Relaxed structures: NaAlO2

In NaAlO2 at 4.5 GPa, every Na atom was replaced by Li, Cu or In. Each began in the structure of NaAlO2, and the atoms and the lattice relaxed at 4.5 GPa within its symmetry.

NaAlO2 (R3m), at 4.5 GPa, relaxed in PBE (VASP):
{"group": "R3m", "cell": {"a": 2.874, "c": 17.206}, "sites": [["Al", "3a", 0, 0, 0.0014], ["Na", "3a", 0, 0, 0.8461], ["O", "3a", 0, 0, 0.2715], ["O", "3a", 0, 0, 0.722]]}

InAlO2 (R3m), at 4.5 GPa, relaxed in PBE (VASP):
{"group": "R3m", "cell": {"a": 2.893, "c": 19.427}, "sites": [["Al", "3a", 0, 0, 0.0018], ["In", "3a", 0, 0, 0.8346], ["O", "3a", 0, 0, 0.2854], ["O", "3a", 0, 0, 0.7193]]}
